Relaxed structures from a DFT study of Re on Si's site in Si (Fd-3m)

They can include metastable forms and reference structures, such as a clean host or a free molecule. Learned potentials proposed many of the starting structures, and made any amorphous part.

A periodic cell (ReSi53, charge -2, net moment 1 μB), relaxed in HSE06:
54
Lattice="8.1665 -8.1665 0 8.1665 0 8.1665 0 -8.1665 8.1665" pbc="T T T"
Si 7.565 -6.213 2.001
Si 4.769 -3.389 2.01
Si 1.947 -0.582 1.995
Si 8.865 -10.172 3.396
Si 6.146 -7.459 3.4
Si 3.416 -4.74 3.417
Si 7.486 -8.839 4.759
Si 4.774 -6.119 4.759
Si 10.216 -6.111 4.763
Si 2.036 -3.383 4.759
Si 7.509 -3.39 4.77
Si 4.767 -0.655 4.766
Si 8.874 -12.907 6.142
Si 6.133 -10.193 6.145
Si 11.578 -10.201 6.128
Si 3.423 -7.452 6.141
Si 8.85 -7.477 6.133
Si 6.125 -4.748 6.13
Si 7.491 -11.568 7.494
Si 4.76 -8.836 7.494
Si 10.216 -8.838 7.494
Si 7.489 -6.111 7.494
Si 12.943 -6.112 7.491
Si 2.13 -6.037 7.491
Si 4.77 -3.389 7.491
Si 10.212 -3.38 7.495
Si 7.464 -0.685 7.573
Re 8.889 -15.594 8.72
Si 6.159 -12.953 8.874
Si 11.604 -12.892 8.862
Si 3.372 -10.162 8.877
Si 8.852 -10.202 8.868
Si 14.275 -10.216 8.853
Si 6.124 -7.474 8.868
Si 11.578 -7.474 8.867
Si 8.849 -4.746 8.867
Si 10.212 -11.57 10.225
Si 7.49 -8.836 10.229
Si 12.946 -8.838 10.221
Si 4.757 -6.115 10.226
Si 10.212 -6.112 10.227
Si 7.487 -3.378 10.222
Si 11.547 -15.661 11.565
Si 8.832 -12.947 11.564
Si 14.304 -12.928 11.588
Si 6.12 -10.207 11.587
Si 11.562 -10.188 11.589
Si 8.85 -7.473 11.607
Si 12.934 -11.558 12.939
Si 10.212 -8.834 12.971
Si 7.488 -6.112 12.97
Si 14.298 -15.666 14.328
Si 11.567 -12.921 14.31
Si 8.826 -10.187 14.333

A periodic cell (ReSi53, charge +1, net moment 2 μB), relaxed in DD-RSH-CAM:
54
Lattice="8.1665 -8.1665 0 8.1665 0 8.1665 0 -8.1665 8.1665" pbc="T T T"
Si 7.43 -6.045 2.103
Si 4.773 -3.393 2.064
Si 2.119 -0.739 2.104
Si 8.83 -10.223 3.432
Si 6.11 -7.498 3.432
Si 3.404 -4.761 3.414
Si 7.497 -8.834 4.776
Si 4.761 -6.108 4.783
Si 10.213 -6.121 4.78
Si 2.058 -3.405 4.784
Si 7.49 -3.383 4.78
Si 4.783 -0.677 4.78
Si 8.828 -12.923 6.131
Si 6.131 -10.198 6.126
Si 11.576 -10.195 6.137
Si 3.407 -7.498 6.131
Si 8.854 -7.478 6.141
Si 6.137 -4.756 6.137
Si 7.498 -11.543 7.484
Si 4.786 -8.831 7.485
Si 10.215 -8.838 7.491
Si 2.028 -6.133 7.478
Si 7.495 -6.116 7.492
Si 12.924 -6.123 7.487
Si 4.772 -3.394 7.476
Si 10.212 -3.412 7.486
Si 7.51 -0.661 7.466
Si 6.114 -12.902 8.814
Si 11.576 -12.922 8.849
Si 3.43 -10.219 8.813
Si 14.3 -10.199 8.849
Si 8.856 -10.195 8.858
Si 6.137 -7.476 8.857
Si 11.572 -7.48 8.858
Si 8.853 -4.759 8.859
Re 8.847 -15.653 8.966
Si 10.224 -11.554 10.201
Si 7.497 -8.835 10.211
Si 12.939 -8.84 10.202
Si 4.776 -6.111 10.2
Si 10.214 -6.118 10.212
Si 7.49 -3.396 10.202
Si 11.601 -15.616 11.597
Si 8.888 -12.899 11.596
Si 14.294 -12.916 11.568
Si 6.141 -10.192 11.58
Si 11.585 -10.201 11.568
Si 8.855 -7.477 11.576
Si 12.938 -11.561 12.929
Si 10.223 -8.839 12.917
Si 7.491 -6.111 12.917
Si 14.301 -15.616 14.294
Si 11.579 -12.924 14.295
Si 8.889 -10.2 14.293

A periodic cell (ReSi53, net moment 1 μB), relaxed in DD-RSH-CAM:
54
Lattice="8.1665 -8.1665 0 8.1665 0 8.1665 0 -8.1665 8.1665" pbc="T T T"
Si 4.772 -3.393 2.045
Si 7.454 -6.075 2.056
Si 2.087 -0.716 2.061
Si 8.854 -10.214 3.43
Si 6.129 -7.484 3.425
Si 3.412 -4.758 3.418
Si 7.502 -8.835 4.771
Si 4.768 -6.119 4.78
Si 10.209 -6.118 4.772
Si 2.048 -3.409 4.786
Si 7.498 -3.38 4.781
Si 4.776 -0.667 4.776
Si 8.852 -12.939 6.144
Si 6.136 -10.197 6.127
Si 11.579 -10.201 6.137
Si 3.403 -7.483 6.135
Si 8.855 -7.477 6.144
Si 6.133 -4.752 6.136
Si 7.504 -11.551 7.478
Si 4.783 -8.829 7.478
Si 10.22 -8.84 7.493
Si 2.024 -6.157 7.506
Si 7.492 -6.113 7.493
Si 12.927 -6.123 7.48
Si 4.774 -3.393 7.491
Si 10.207 -3.403 7.479
Si 7.519 -0.631 7.497
Si 6.12 -12.909 8.814
Si 11.568 -12.928 8.845
Si 3.423 -10.211 8.814
Si 14.311 -10.191 8.847
Si 8.856 -10.2 8.861
Si 6.131 -7.475 8.861
Si 11.579 -7.479 8.862
Si 8.854 -4.755 8.861
Re 8.854 -15.649 8.958
Si 10.22 -11.564 10.209
Si 7.495 -8.837 10.214
Si 12.949 -8.839 10.208
Si 4.765 -6.112 10.207
Si 10.217 -6.116 10.215
Si 7.495 -3.388 10.21
Si 11.58 -15.633 11.587
Si 8.861 -12.911 11.589
Si 14.298 -12.92 11.569
Si 6.132 -10.197 11.583
Si 11.581 -10.199 11.569
Si 8.855 -7.477 11.582
Si 12.939 -11.56 12.928
Si 10.223 -8.842 12.926
Si 7.492 -6.109 12.926
Si 14.305 -15.632 14.299
Si 11.574 -12.923 14.294
Si 8.862 -10.184 14.307

A periodic cell (ReSi53, charge -2, net moment 1 μB), relaxed in DD-RSH-CAM:
54
Lattice="8.1665 -8.1665 0 8.1665 0 8.1665 0 -8.1665 8.1665" pbc="T T T"
Si 7.566 -6.208 1.99
Si 4.769 -3.389 2.018
Si 1.953 -0.585 1.989
Si 8.868 -10.17 3.394
Si 6.152 -7.455 3.395
Si 3.416 -4.742 3.42
Si 7.484 -8.839 4.757
Si 4.78 -6.121 4.756
Si 10.216 -6.109 4.761
Si 2.035 -3.378 4.757
Si 7.507 -3.393 4.769
Si 4.764 -0.654 4.767
Si 8.881 -12.905 6.142
Si 6.133 -10.193 6.147
Si 11.579 -10.203 6.135
Si 8.849 -7.476 6.131
Si 3.423 -7.444 6.14
Si 6.123 -4.747 6.134
Si 7.49 -11.569 7.492
Si 4.757 -8.835 7.491
Si 10.213 -8.837 7.494
Si 7.488 -6.112 7.495
Si 12.943 -6.11 7.493
Si 2.122 -6.044 7.497
Si 4.772 -3.388 7.502
Si 10.214 -3.38 7.492
Si 7.467 -0.682 7.57
Re 8.882 -15.607 8.731
Si 6.155 -12.947 8.877
Si 11.599 -12.894 8.857
Si 3.378 -10.167 8.876
Si 8.852 -10.205 8.867
Si 14.278 -10.21 8.851
Si 6.121 -7.475 8.867
Si 11.58 -7.476 8.866
Si 8.85 -4.744 8.867
Si 10.213 -11.571 10.224
Si 7.49 -8.837 10.226
Si 12.946 -8.839 10.223
Si 4.756 -6.112 10.224
Si 10.213 -6.112 10.224
Si 7.485 -3.377 10.222
Si 11.546 -15.661 11.565
Si 8.83 -12.948 11.564
Si 14.304 -12.929 11.591
Si 6.12 -10.206 11.589
Si 11.561 -10.188 11.591
Si 8.852 -7.474 11.605
Si 12.934 -11.557 12.941
Si 10.213 -8.833 12.973
Si 7.491 -6.114 12.972
Si 14.295 -15.668 14.328
Si 11.568 -12.922 14.311
Si 8.823 -10.19 14.332

A periodic cell (ReSi53, charge +1, atomic moments summing to 1.8 μB), relaxed in HSE06:
54
Lattice="8.1665 -8.1665 0 8.1665 0 8.1665 0 -8.1665 8.1665" pbc="T T T"
Si 7.43 -6.045 2.103
Si 4.773 -3.393 2.064
Si 2.119 -0.739 2.104
Si 8.83 -10.223 3.432
Si 6.11 -7.498 3.432
Si 3.404 -4.761 3.414
Si 7.497 -8.834 4.776
Si 4.761 -6.108 4.783
Si 10.213 -6.121 4.78
Si 2.058 -3.405 4.784
Si 7.49 -3.383 4.78
Si 4.783 -0.677 4.78
Si 8.828 -12.923 6.131
Si 6.131 -10.198 6.126
Si 11.576 -10.195 6.137
Si 3.407 -7.498 6.131
Si 8.854 -7.478 6.141
Si 6.137 -4.756 6.137
Si 7.498 -11.543 7.484
Si 4.786 -8.831 7.485
Si 10.215 -8.838 7.491
Si 2.028 -6.133 7.478
Si 7.495 -6.116 7.492
Si 12.924 -6.123 7.487
Si 4.772 -3.394 7.476
Si 10.212 -3.412 7.486
Si 7.51 -0.661 7.466
Si 6.114 -12.902 8.814
Si 11.576 -12.922 8.849
Si 3.43 -10.219 8.813
Si 14.3 -10.199 8.849
Si 8.856 -10.195 8.858
Si 6.137 -7.476 8.857
Si 11.572 -7.48 8.858
Si 8.853 -4.759 8.859
Re 8.847 -15.653 8.966
Si 10.224 -11.554 10.201
Si 7.497 -8.835 10.211
Si 12.939 -8.84 10.202
Si 4.776 -6.111 10.2
Si 10.214 -6.118 10.212
Si 7.49 -3.396 10.202
Si 11.601 -15.616 11.597
Si 8.888 -12.899 11.596
Si 14.294 -12.916 11.568
Si 6.141 -10.192 11.58
Si 11.585 -10.201 11.568
Si 8.855 -7.477 11.576
Si 12.938 -11.561 12.929
Si 10.223 -8.839 12.917
Si 7.491 -6.111 12.917
Si 14.301 -15.616 14.294
Si 11.579 -12.924 14.295
Si 8.889 -10.2 14.293

A periodic cell (ReSi53, atomic moments summing to 0.9 μB), relaxed in HSE06:
54
Lattice="8.1665 -8.1665 0 8.1665 0 8.1665 0 -8.1665 8.1665" pbc="T T T"
Si 4.771 -3.393 2.045
Si 7.457 -6.079 2.058
Si 2.084 -0.714 2.063
Si 8.854 -10.216 3.43
Si 6.128 -7.484 3.425
Si 3.412 -4.757 3.417
Si 7.502 -8.836 4.771
Si 4.769 -6.118 4.779
Si 10.209 -6.117 4.772
Si 2.049 -3.409 4.786
Si 7.498 -3.38 4.781
Si 4.775 -0.667 4.776
Si 8.852 -12.937 6.144
Si 6.136 -10.197 6.128
Si 11.579 -10.201 6.137
Si 3.406 -7.484 6.134
Si 8.855 -7.477 6.143
Si 6.133 -4.752 6.136
Si 7.503 -11.552 7.479
Si 4.782 -8.831 7.48
Si 10.219 -8.84 7.493
Si 2.031 -6.152 7.502
Si 7.492 -6.113 7.493
Si 12.928 -6.122 7.482
Si 4.774 -3.393 7.491
Si 10.209 -3.402 7.48
Si 7.513 -0.636 7.494
Si 6.122 -12.91 8.818
Si 11.57 -12.926 8.848
Si 3.42 -10.209 8.818
Si 14.309 -10.194 8.85
Re 8.854 -15.649 8.945
Si 8.856 -10.2 8.86
Si 6.131 -7.476 8.86
Si 11.579 -7.479 8.861
Si 8.855 -4.755 8.86
Si 10.219 -11.563 10.21
Si 7.494 -8.838 10.214
Si 12.948 -8.838 10.209
Si 4.766 -6.113 10.208
Si 10.217 -6.116 10.214
Si 7.496 -3.389 10.211
Si 11.58 -15.633 11.588
Si 8.86 -12.91 11.59
Si 14.298 -12.921 11.57
Si 6.132 -10.197 11.582
Si 11.58 -10.198 11.57
Si 8.855 -7.477 11.581
Si 12.939 -11.56 12.928
Si 10.222 -8.841 12.927
Si 7.492 -6.109 12.927
Si 14.303 -15.631 14.298
Si 11.575 -12.923 14.295
Si 8.862 -10.185 14.306

A periodic cell (ReSi53, charge -1), relaxed in HSE06:
54
Lattice="8.1665 -8.1665 0 8.1665 0 8.1665 0 -8.1665 8.1665" pbc="T T T"
Si 7.519 -6.146 2.042
Si 4.772 -3.393 2.027
Si 2.023 -0.642 2.044
Si 8.853 -10.193 3.416
Si 6.136 -7.478 3.416
Si 3.415 -4.75 3.414
Si 7.493 -8.838 4.773
Si 4.768 -6.123 4.769
Si 10.217 -6.116 4.775
Si 2.042 -3.397 4.772
Si 7.506 -3.39 4.769
Si 4.778 -0.661 4.769
Si 8.858 -12.924 6.143
Si 6.133 -10.198 6.137
Si 11.579 -10.198 6.128
Si 3.41 -7.473 6.141
Si 8.855 -7.477 6.141
Si 6.134 -4.754 6.127
Si 7.493 -11.563 7.489
Si 4.769 -8.838 7.488
Si 10.219 -8.841 7.496
Si 2.048 -6.12 7.507
Si 7.491 -6.113 7.496
Si 12.941 -6.116 7.491
Si 4.772 -3.394 7.479
Si 10.218 -3.392 7.492
Si 7.502 -0.665 7.514
Re 8.858 -15.643 8.849
Si 11.582 -12.916 8.837
Si 14.295 -10.206 8.837
Si 6.144 -12.933 8.858
Si 3.398 -10.186 8.858
Si 8.854 -10.205 8.863
Si 6.127 -7.478 8.863
Si 11.583 -7.477 8.863
Si 8.855 -4.75 8.863
Si 10.222 -11.57 10.211
Si 7.495 -8.837 10.22
Si 12.949 -8.843 10.211
Si 4.762 -6.11 10.211
Si 10.216 -6.117 10.22
Si 7.49 -3.384 10.212
Si 11.572 -15.639 11.583
Si 8.86 -12.931 11.58
Si 14.302 -12.923 11.575
Si 6.129 -10.204 11.581
Si 11.576 -10.198 11.575
Si 8.855 -7.477 11.594
Si 12.938 -11.562 12.934
Si 10.223 -8.842 12.942
Si 7.49 -6.111 12.943
Si 14.303 -15.645 14.311
Si 11.576 -12.923 14.307
Si 8.856 -10.198 14.31

A periodic cell (ReSi53, charge -3), relaxed in HSE06:
54
Lattice="8.1665 -8.1665 0 8.1665 0 8.1665 0 -8.1665 8.1665" pbc="T T T"
Si 7.627 -6.323 1.903
Si 1.846 -0.527 1.901
Si 4.755 -3.408 1.993
Si 8.88 -10.156 3.36
Si 6.171 -7.453 3.361
Si 3.409 -4.758 3.416
Si 7.469 -8.862 4.731
Si 4.789 -6.144 4.731
Si 10.201 -6.131 4.745
Si 2.02 -3.378 4.73
Si 7.506 -3.413 4.774
Si 4.752 -0.663 4.772
Si 8.853 -12.897 6.099
Si 6.12 -10.214 6.141
Si 11.567 -10.23 6.132
Si 3.442 -7.484 6.097
Si 8.833 -7.502 6.119
Si 6.104 -4.766 6.132
Si 2.29 -5.89 7.311
Si 7.467 -11.6 7.49
Si 4.737 -8.867 7.491
Si 10.199 -8.858 7.492
Si 7.476 -6.135 7.491
Si 12.939 -6.13 7.487
Si 4.77 -3.398 7.512
Si 10.201 -3.391 7.488
Si 7.548 -0.608 7.676
Re 9.041 -15.449 8.552
Si 14.297 -10.2 8.818
Si 6.166 -12.995 8.893
Si 11.604 -12.899 8.891
Si 3.336 -10.162 8.893
Si 8.834 -10.232 8.865
Si 6.103 -7.499 8.866
Si 11.575 -7.499 8.865
Si 8.833 -4.758 8.865
Si 10.183 -11.602 10.24
Si 7.467 -8.867 10.231
Si 12.953 -8.863 10.221
Si 4.732 -6.151 10.241
Si 10.201 -6.132 10.221
Si 7.472 -3.377 10.22
Si 11.501 -15.717 11.546
Si 8.781 -13 11.543
Si 14.291 -12.951 11.579
Si 6.095 -10.239 11.597
Si 11.547 -10.211 11.581
Si 8.835 -7.498 11.604
Si 12.917 -11.584 12.937
Si 10.191 -8.87 12.971
Si 7.463 -6.142 12.972
Si 11.547 -12.949 14.309
Si 14.309 -15.711 14.358
Si 8.787 -10.184 14.361

A periodic cell (ReSi53, charge +1, atomic moments summing to 1.8 μB), relaxed in DD-RSH-CAM:
54
Lattice="8.1665 -8.1665 0 8.1665 0 8.1665 0 -8.1665 8.1665" pbc="T T T"
Si 7.43 -6.045 2.103
Si 4.773 -3.393 2.064
Si 2.119 -0.739 2.104
Si 8.83 -10.223 3.432
Si 6.11 -7.498 3.432
Si 3.404 -4.761 3.414
Si 7.497 -8.834 4.776
Si 4.761 -6.108 4.783
Si 10.213 -6.121 4.78
Si 2.058 -3.405 4.784
Si 7.49 -3.383 4.78
Si 4.783 -0.677 4.78
Si 8.828 -12.923 6.131
Si 6.131 -10.198 6.126
Si 11.576 -10.195 6.137
Si 3.407 -7.498 6.131
Si 8.854 -7.478 6.141
Si 6.137 -4.756 6.137
Si 7.498 -11.543 7.484
Si 4.786 -8.831 7.485
Si 10.215 -8.838 7.491
Si 2.028 -6.133 7.478
Si 7.495 -6.116 7.492
Si 12.924 -6.123 7.487
Si 4.772 -3.394 7.476
Si 10.212 -3.412 7.486
Si 7.51 -0.661 7.466
Si 6.114 -12.902 8.814
Si 11.576 -12.922 8.849
Si 3.43 -10.219 8.813
Si 14.3 -10.199 8.849
Si 8.856 -10.195 8.858
Si 6.137 -7.476 8.857
Si 11.572 -7.48 8.858
Si 8.853 -4.759 8.859
Re 8.847 -15.653 8.966
Si 10.224 -11.554 10.201
Si 7.497 -8.835 10.211
Si 12.939 -8.84 10.202
Si 4.776 -6.111 10.2
Si 10.214 -6.118 10.212
Si 7.49 -3.396 10.202
Si 11.601 -15.616 11.597
Si 8.888 -12.899 11.596
Si 14.294 -12.916 11.568
Si 6.141 -10.192 11.58
Si 11.585 -10.201 11.568
Si 8.855 -7.477 11.576
Si 12.938 -11.561 12.929
Si 10.223 -8.839 12.917
Si 7.491 -6.111 12.917
Si 14.301 -15.616 14.294
Si 11.579 -12.924 14.295
Si 8.889 -10.2 14.293

A periodic cell (ReSi53, atomic moments summing to 0.9 μB), relaxed in DD-RSH-CAM:
54
Lattice="8.1665 -8.1665 0 8.1665 0 8.1665 0 -8.1665 8.1665" pbc="T T T"
Si 7.464 -6.081 2.059
Si 4.772 -3.392 2.05
Si 2.079 -0.708 2.07
Si 8.862 -10.225 3.434
Si 6.131 -7.496 3.42
Si 3.413 -4.764 3.414
Si 7.507 -8.842 4.768
Si 4.775 -6.12 4.773
Si 10.205 -6.111 4.769
Si 2.055 -3.418 4.788
Si 7.491 -3.373 4.784
Si 4.771 -0.667 4.774
Si 8.857 -12.941 6.146
Si 6.144 -10.202 6.128
Si 11.577 -10.2 6.135
Si 3.416 -7.495 6.128
Si 8.856 -7.477 6.14
Si 6.134 -4.755 6.133
Si 7.505 -11.557 7.482
Si 4.789 -8.838 7.48
Si 10.218 -8.84 7.492
Si 2.044 -6.163 7.498
Si 7.494 -6.114 7.491
Si 12.921 -6.113 7.482
Si 4.773 -3.394 7.483
Si 10.207 -3.395 7.485
Si 7.496 -0.625 7.493
Si 6.121 -12.911 8.823
Si 11.571 -12.923 8.846
Si 3.422 -10.207 8.824
Si 14.306 -10.198 8.847
Re 8.855 -15.65 8.94
Si 8.855 -10.198 8.861
Si 6.13 -7.473 8.859
Si 11.58 -7.481 8.86
Si 8.856 -4.756 8.86
Si 10.215 -11.564 10.209
Si 7.494 -8.833 10.212
Si 12.942 -8.845 10.209
Si 4.77 -6.107 10.209
Si 10.217 -6.12 10.213
Si 7.499 -3.389 10.21
Si 11.58 -15.622 11.587
Si 8.851 -12.901 11.594
Si 14.301 -12.915 11.573
Si 6.132 -10.191 11.581
Si 11.577 -10.204 11.573
Si 8.855 -7.477 11.584
Si 12.939 -11.559 12.933
Si 10.22 -8.844 12.928
Si 7.493 -6.107 12.928
Si 14.293 -15.62 14.295
Si 11.566 -12.916 14.295
Si 8.856 -10.182 14.309

A periodic cell (ReSi53, charge -1), relaxed in DD-RSH-CAM:
54
Lattice="8.1665 -8.1665 0 8.1665 0 8.1665 0 -8.1665 8.1665" pbc="T T T"
Si 7.514 -6.139 2.037
Si 4.773 -3.393 2.035
Si 2.027 -0.651 2.037
Si 8.855 -10.195 3.414
Si 6.137 -7.475 3.414
Si 3.414 -4.752 3.416
Si 7.491 -8.84 4.768
Si 4.772 -6.124 4.768
Si 10.22 -6.114 4.769
Si 2.042 -3.395 4.771
Si 7.504 -3.391 4.771
Si 4.775 -0.662 4.77
Si 8.864 -12.925 6.143
Si 6.135 -10.197 6.141
Si 11.578 -10.199 6.133
Si 3.408 -7.465 6.141
Si 8.855 -7.477 6.136
Si 6.133 -4.755 6.133
Si 7.495 -11.565 7.487
Si 4.766 -8.836 7.486
Si 10.217 -8.838 7.495
Si 2.037 -6.131 7.515
Si 7.494 -6.115 7.495
Si 12.943 -6.117 7.487
Si 4.774 -3.392 7.487
Si 10.216 -3.39 7.487
Si 7.511 -0.655 7.519
Si 11.579 -12.92 8.832
Si 14.299 -10.201 8.835
Re 8.856 -15.643 8.873
Si 6.139 -12.929 8.856
Si 3.404 -10.193 8.856
Si 8.855 -10.206 8.862
Si 6.126 -7.477 8.861
Si 11.584 -7.478 8.863
Si 8.855 -4.749 8.863
Si 10.224 -11.571 10.209
Si 7.495 -8.837 10.216
Si 12.949 -8.845 10.211
Si 4.761 -6.109 10.21
Si 10.216 -6.117 10.218
Si 7.487 -3.384 10.211
Si 11.572 -15.645 11.579
Si 8.857 -12.927 11.579
Si 14.301 -12.924 11.577
Si 6.131 -10.201 11.583
Si 11.576 -10.198 11.576
Si 8.855 -7.478 11.591
Si 12.939 -11.56 12.935
Si 10.223 -8.84 12.944
Si 7.492 -6.111 12.944
Si 14.304 -15.651 14.309
Si 11.576 -12.924 14.306
Si 8.851 -10.195 14.31

A periodic cell (ReSi53, charge -3), relaxed in DD-RSH-CAM:
54
Lattice="8.1665 -8.1665 0 8.1665 0 8.1665 0 -8.1665 8.1665" pbc="T T T"
Si 7.628 -6.321 1.901
Si 1.847 -0.525 1.899
Si 4.754 -3.409 1.993
Si 8.881 -10.154 3.358
Si 6.173 -7.452 3.36
Si 3.408 -4.758 3.419
Si 7.469 -8.862 4.728
Si 4.787 -6.145 4.732
Si 10.2 -6.132 4.746
Si 2.019 -3.378 4.73
Si 7.505 -3.413 4.775
Si 4.752 -0.664 4.773
Si 8.855 -12.899 6.102
Si 6.121 -10.213 6.14
Si 11.567 -10.232 6.133
Si 3.44 -7.483 6.099
Si 8.832 -7.503 6.119
Si 6.102 -4.766 6.133
Si 2.283 -5.898 7.319
Si 7.468 -11.599 7.488
Si 4.737 -8.866 7.489
Si 10.199 -8.859 7.492
Si 7.475 -6.135 7.49
Si 12.938 -6.131 7.486
Si 4.769 -3.4 7.513
Si 10.2 -3.392 7.487
Si 7.552 -0.603 7.678
Re 9.037 -15.453 8.56
Si 14.299 -10.198 8.814
Si 6.166 -12.995 8.891
Si 11.602 -12.901 8.891
Si 3.336 -10.162 8.891
Si 8.834 -10.232 8.865
Si 6.103 -7.499 8.866
Si 11.575 -7.5 8.866
Si 8.832 -4.758 8.866
Si 10.184 -11.602 10.239
Si 7.467 -8.867 10.23
Si 12.957 -8.863 10.219
Si 4.733 -6.15 10.24
Si 10.201 -6.131 10.221
Si 7.472 -3.374 10.218
Si 11.502 -15.716 11.546
Si 8.783 -13 11.543
Si 14.292 -12.951 11.578
Si 6.095 -10.239 11.597
Si 11.548 -10.21 11.58
Si 8.835 -7.497 11.604
Si 12.918 -11.583 12.935
Si 10.193 -8.869 12.97
Si 7.463 -6.14 12.971
Si 11.548 -12.949 14.308
Si 14.309 -15.71 14.359
Si 8.788 -10.184 14.361

A periodic cell (ReSi53, charge -2, atomic moments summing to 0.4 μB), relaxed in DD-RSH-CAM:
54
Lattice="8.1665 -8.1665 0 8.1665 0 8.1665 0 -8.1665 8.1665" pbc="T T T"
Si 7.567 -6.208 1.987
Si 4.768 -3.389 2.02
Si 1.953 -0.585 1.987
Si 8.868 -10.169 3.393
Si 6.153 -7.454 3.393
Si 3.415 -4.742 3.421
Si 7.484 -8.838 4.756
Si 4.781 -6.122 4.756
Si 10.216 -6.109 4.76
Si 2.034 -3.378 4.757
Si 7.507 -3.394 4.769
Si 4.763 -0.654 4.767
Si 8.883 -12.906 6.143
Si 6.134 -10.193 6.147
Si 11.579 -10.204 6.136
Si 8.849 -7.475 6.131
Si 3.422 -7.442 6.141
Si 6.122 -4.747 6.135
Si 7.491 -11.569 7.492
Si 4.757 -8.834 7.49
Si 10.213 -8.837 7.494
Si 2.115 -6.05 7.502
Si 7.488 -6.112 7.495
Si 12.943 -6.11 7.492
Si 4.772 -3.388 7.504
Si 10.214 -3.38 7.492
Si 7.471 -0.679 7.572
Re 8.88 -15.61 8.737
Si 14.28 -10.208 8.849
Si 6.154 -12.946 8.876
Si 11.596 -12.897 8.854
Si 3.379 -10.169 8.875
Si 8.852 -10.206 8.867
Si 6.121 -7.474 8.867
Si 11.58 -7.476 8.866
Si 8.849 -4.744 8.866
Si 10.214 -11.571 10.224
Si 7.49 -8.837 10.225
Si 12.947 -8.839 10.222
Si 4.755 -6.111 10.224
Si 10.213 -6.111 10.224
Si 7.484 -3.377 10.221
Si 11.546 -15.661 11.564
Si 8.83 -12.948 11.563
Si 14.304 -12.928 11.591
Si 6.12 -10.205 11.59
Si 11.562 -10.188 11.591
Si 8.852 -7.474 11.605
Si 12.934 -11.556 12.942
Si 10.213 -8.833 12.973
Si 7.492 -6.114 12.972
Si 14.295 -15.668 14.328
Si 11.568 -12.922 14.311
Si 8.823 -10.19 14.331

A periodic cell (ReSi53, atomic moments summing to 0.8 μB), relaxed in r2SCAN:
54
Lattice="8.1665 -8.1665 0 8.1665 0 8.1665 0 -8.1665 8.1665" pbc="T T T"
Si 7.444 -6.078 2.043
Si 4.755 -3.393 2.036
Si 2.062 -0.714 2.048
Si 8.84 -10.22 3.416
Si 6.113 -7.486 3.407
Si 3.394 -4.763 3.398
Si 7.488 -8.837 4.752
Si 4.752 -6.119 4.761
Si 10.189 -6.116 4.751
Si 2.034 -3.414 4.769
Si 7.477 -3.377 4.765
Si 4.758 -0.668 4.758
Si 8.833 -12.934 6.123
Si 6.122 -10.198 6.107
Si 11.56 -10.199 6.116
Si 3.394 -7.488 6.115
Si 8.839 -7.477 6.122
Si 6.118 -4.755 6.116
Si 7.483 -11.554 7.465
Si 4.766 -8.837 7.464
Si 10.201 -8.839 7.475
Si 2.021 -6.145 7.478
Si 7.477 -6.115 7.475
Si 12.909 -6.114 7.465
Si 4.757 -3.393 7.468
Si 10.194 -3.398 7.465
Si 7.489 -0.64 7.472
Si 6.104 -12.91 8.808
Si 11.556 -12.921 8.836
Si 3.405 -10.209 8.809
Si 8.838 -10.2 8.841
Si 14.289 -10.197 8.837
Si 6.114 -7.476 8.841
Si 11.563 -7.478 8.841
Si 8.839 -4.754 8.841
Re 8.838 -15.647 8.912
Si 10.197 -11.559 10.196
Si 7.478 -8.836 10.194
Si 12.926 -8.836 10.195
Si 4.751 -6.116 10.194
Si 10.199 -6.118 10.194
Si 7.482 -3.393 10.197
Si 11.561 -15.633 11.571
Si 8.838 -12.905 11.576
Si 14.283 -12.923 11.556
Si 6.117 -10.192 11.563
Si 11.561 -10.197 11.556
Si 8.838 -7.477 11.56
Si 12.922 -11.56 12.91
Si 10.202 -8.838 12.911
Si 7.477 -6.114 12.911
Si 14.28 -15.629 14.28
Si 11.554 -12.92 14.273
Si 8.846 -10.188 14.286
